Relaxed structures: In5GaAlP7

One point defect at a time was put into In5GaAlP7: Al-on-P antisite (site 3 of 7); P vacancy (site 7 of 7). The perfect cell has 42 atoms. Its lattice was held, and the atoms relaxed.

In5GaAlP7 (R3m), relaxed in r2SCAN+D3(BJ)-ATM:
{"group": "R3m", "cell": {"a": 4.071, "c": 70.007}, "sites": [["Al", "3a", 0, 0, 0.5702], ["Ga", "3a", 0, 0, 0.1439], ["In", "3a", 0, 0, 0.2832], ["In", "3a", 0, 0, 0.4308], ["In", "3a", 0, 0, 0.715], ["In", "3a", 0, 0, 0.857], ["In", "3a", 0, 0, 0.9991], ["P", "3a", 0, 0, 0.1103], ["P", "3a", 0, 0, 0.2467], ["P", "3a", 0, 0, 0.3946], ["P", "3a", 0, 0, 0.5367], ["P", "3a", 0, 0, 0.6787], ["P", "3a", 0, 0, 0.8206], ["P", "3a", 0, 0, 0.9629]]}

A neutral Al-on-P antisite (site 3 of 7) in In5GaAlP7 (R3m), 42-atom cell, spin-polarized, relaxed in r2SCAN:
42
Lattice="0 7.0775 0 -6.1293 -3.5387 0 -2.0431 1.1796 23.4158" pbc="T T T"
P -6.128 1.179 0.875
P -2.043 1.18 0.855
P -4.087 4.718 0.855
In -6.126 1.178 3.402
In -2.043 1.183 3.386
In -4.089 4.717 3.386
P -6.129 -1.183 4.284
P -4.083 2.361 4.284
P -2.045 5.899 4.268
In -6.129 -1.181 6.816
In -4.085 2.36 6.816
In -2.044 5.899 6.794
P -4.081 -0.003 7.69
P -6.135 3.534 7.69
P -2.042 3.546 7.69
Ga -4.076 -0.006 10.035
Ga -6.139 3.532 10.035
Ga -2.042 3.551 10.035
P -6.111 1.169 10.726
P -2.043 1.199 10.726
P -4.103 4.708 10.726
In -6.118 1.173 13.268
In -2.043 1.194 13.268
In -4.098 4.711 13.268
P -6.129 -1.18 14.273
P -4.086 2.359 14.273
Al -2.043 5.898 14.428
Al -6.13 -1.179 16.676
Al -4.087 2.36 16.676
Al -2.044 5.898 16.887
P -4.12 0.019 17.417
P -2.044 3.501 17.417
P -6.097 3.558 17.417
In -4.116 0.017 19.968
In -2.043 3.505 19.968
In -6.1 3.556 19.968
P -6.152 1.193 20.86
P -2.043 1.153 20.86
P -4.064 4.732 20.86
In -6.134 1.183 23.39
In -4.08 4.722 23.39
In -2.043 8.25 23.39

A neutral Al-on-P antisite (site 3 of 7) in In5GaAlP7 (R3m), 42-atom cell, spin-polarized, relaxed in PBEsol:
42
Lattice="0 7.0499 0 -6.1054 -3.525 0 -2.0351 1.175 23.3064" pbc="T T T"
P -2.035 1.176 0.849
P -4.071 4.699 0.849
P -6.104 1.174 0.872
In -6.102 1.173 3.387
In -2.035 1.179 3.369
In -4.073 4.698 3.369
P -2.038 5.877 4.245
P -6.105 -1.179 4.263
P -4.067 2.352 4.263
In -6.106 -1.177 6.784
In -4.069 2.351 6.784
In -2.037 5.876 6.76
P -4.066 -0.003 7.653
P -6.112 3.52 7.653
P -2.034 3.533 7.653
Ga -4.06 -0.006 9.994
Ga -6.118 3.518 9.994
Ga -2.036 3.539 9.994
P -6.089 1.166 10.675
P -2.036 1.195 10.673
P -4.088 4.691 10.673
In -6.096 1.17 13.206
In -2.037 1.186 13.203
In -4.08 4.696 13.203
P -6.107 -1.176 14.198
P -4.07 2.352 14.198
Al -2.036 5.875 14.372
Al -6.105 -1.176 16.596
Al -4.069 2.35 16.596
Al -2.033 5.874 16.83
P -4.102 0.018 17.334
P -6.071 3.544 17.336
P -2.034 3.486 17.336
In -4.102 0.018 19.874
In -6.072 3.543 19.876
In -2.034 3.487 19.876
P -2.035 1.145 20.762
P -6.13 1.189 20.762
P -4.044 4.715 20.762
In -6.111 1.178 23.281
In -4.063 4.704 23.281
In -2.035 8.217 23.281

A neutral Al-on-P antisite (site 3 of 7) in In5GaAlP7 (R3m), 42-atom cell, spin-polarized, relaxed in r2SCAN+D3(BJ)-ATM:
42
Lattice="0 7.0514 0 -6.1067 -3.5257 0 -2.0356 1.1752 23.3358" pbc="T T T"
P -6.106 1.175 0.872
P -2.036 1.176 0.852
P -4.072 4.7 0.852
In -6.103 1.173 3.39
In -2.035 1.178 3.374
In -4.074 4.699 3.374
P -6.106 -1.179 4.27
P -4.068 2.352 4.27
P -2.038 5.877 4.254
In -6.106 -1.177 6.794
In -4.069 2.351 6.794
In -2.036 5.876 6.772
P -4.065 -0.003 7.666
P -6.112 3.521 7.666
P -2.034 3.533 7.666
Ga -4.06 -0.007 10.003
Ga -6.116 3.519 10.004
Ga -2.034 3.537 10.004
P -6.088 1.165 10.688
P -2.034 1.194 10.688
P -4.087 4.69 10.688
In -6.099 1.171 13.221
In -2.035 1.186 13.222
In -4.08 4.695 13.222
P -6.106 -1.175 14.223
P -4.071 2.35 14.223
Al -2.035 5.876 14.383
Al -6.108 -1.175 16.618
Al -4.072 2.351 16.618
Al -2.038 5.878 16.834
P -4.106 0.02 17.355
P -6.075 3.546 17.355
P -2.037 3.488 17.355
In -4.102 0.018 19.898
In -6.077 3.544 19.897
In -2.036 3.491 19.897
P -2.037 1.149 20.788
P -6.131 1.189 20.788
P -4.049 4.715 20.788
In -6.112 1.179 23.309
In -4.065 4.705 23.309
In -2.036 8.219 23.309

A neutral P vacancy (site 7 of 7) in In5GaAlP7 (R3m), 42-atom cell, spin-polarized, relaxed in r2SCAN:
41
Lattice="0 7.0775 0 -6.1293 -3.5387 0 -2.0431 1.1796 23.4158" pbc="T T T"
In -3.996 -0.289 0.139
In -5.834 3.605 0.139
P -6.1 1.115 0.815
P -1.972 1.187 0.815
In -4.209 4.789 3.091
In -6.197 1.207 3.346
In -2.1 1.224 3.346
P -4.153 2.456 4.175
P -2.16 5.908 4.175
P -6.176 -1.153 4.25
In -4.122 2.411 6.75
In -2.105 5.903 6.75
In -6.145 -1.171 6.805
P -4.113 0.043 7.689
P -6.18 3.541 7.689
P -2.072 3.555 7.694
Ga -4.101 0.02 10.065
Ga -6.154 3.542 10.065
Ga -2.063 3.55 10.069
P -6.146 1.186 10.801
P -2.057 1.191 10.801
P -4.106 4.73 10.786
In -6.125 1.175 13.38
In -2.036 1.178 13.38
In -4.084 4.717 13.367
P -6.12 -1.185 14.313
P -4.079 2.359 14.301
P -2.04 5.892 14.301
Al -6.105 -1.194 16.692
Al -4.065 2.348 16.677
Al -2.023 5.885 16.677
P -4.054 -0.004 17.393
P -6.11 3.513 17.393
P -2.019 3.525 17.389
In -4.032 -0.006 19.986
In -6.097 3.495 19.986
In -1.973 3.498 19.977
P -4.047 4.696 20.842
P -6.078 1.121 20.954
P -1.967 1.165 20.954
In -4.257 4.817 23.398

A neutral P vacancy (site 7 of 7) in In5GaAlP7 (R3m), 42-atom cell, spin-polarized, relaxed in PBEsol:
41
Lattice="0 7.0499 0 -6.1054 -3.525 0 -2.0351 1.175 23.3064" pbc="T T T"
In -2.228 3.636 0.012
In -3.979 -0.297 0.156
In -5.803 3.595 0.156
P -6.082 1.106 0.809
P -1.964 1.189 0.809
In -4.177 4.761 3.013
In -6.165 1.197 3.33
In -2.084 1.216 3.33
P -4.129 2.452 4.139
P -2.153 5.875 4.139
P -6.126 -1.163 4.209
In -4.1 2.404 6.703
In -2.097 5.874 6.703
In -6.109 -1.173 6.755
P -4.092 0.044 7.641
P -6.155 3.521 7.641
P -2.054 3.536 7.645
Ga -4.082 0.019 10.014
Ga -6.128 3.525 10.014
Ga -2.05 3.534 10.018
P -6.119 1.18 10.749
P -2.046 1.185 10.749
P -4.087 4.71 10.729
In -6.103 1.171 13.317
In -2.03 1.175 13.317
In -4.071 4.7 13.3
P -6.098 -1.179 14.249
P -4.066 2.352 14.234
P -2.035 5.87 14.234
Al -6.085 -1.187 16.628
Al -4.053 2.342 16.61
Al -2.02 5.864 16.61
P -4.043 0 17.323
P -6.092 3.502 17.323
P -2.018 3.515 17.322
In -4.025 -0.001 19.904
In -6.082 3.486 19.904
In -1.976 3.491 19.902
P -4.045 4.685 20.768
P -6.063 1.122 20.873
P -1.968 1.165 20.873

A neutral P vacancy (site 7 of 7) in In5GaAlP7 (R3m), 42-atom cell, spin-polarized, relaxed in r2SCAN+D3(BJ)-ATM:
41
Lattice="0 7.0514 0 -6.1067 -3.5257 0 -2.0356 1.1752 23.3358" pbc="T T T"
In -3.978 -0.301 0.151
In -5.799 3.596 0.151
P -6.075 1.109 0.811
P -1.962 1.181 0.811
In -4.2 4.775 3.042
In -6.179 1.204 3.336
In -2.096 1.223 3.336
P -6.149 -1.151 4.231
P -4.143 2.458 4.152
P -2.164 5.884 4.152
In -4.109 2.406 6.719
In -2.103 5.881 6.719
In -6.122 -1.167 6.777
P -4.1 0.047 7.66
P -6.162 3.527 7.66
P -2.065 3.543 7.665
Ga -4.087 0.022 10.029
Ga -6.134 3.529 10.029
Ga -2.057 3.538 10.033
P -4.093 4.714 10.745
P -6.125 1.182 10.763
P -2.051 1.188 10.763
In -6.101 1.17 13.333
In -2.028 1.173 13.333
In -4.069 4.7 13.318
P -6.096 -1.181 14.268
P -4.064 2.35 14.254
P -2.032 5.87 14.254
Al -6.08 -1.191 16.641
Al -4.048 2.339 16.624
Al -2.014 5.862 16.624
P -4.037 -0.004 17.338
P -6.086 3.498 17.338
P -2.01 3.511 17.334
In -4.012 -0.006 19.922
In -6.073 3.478 19.922
In -1.963 3.484 19.913
P -4.031 4.678 20.776
P -6.053 1.113 20.893
P -1.955 1.16 20.893
In -4.248 4.803 23.324
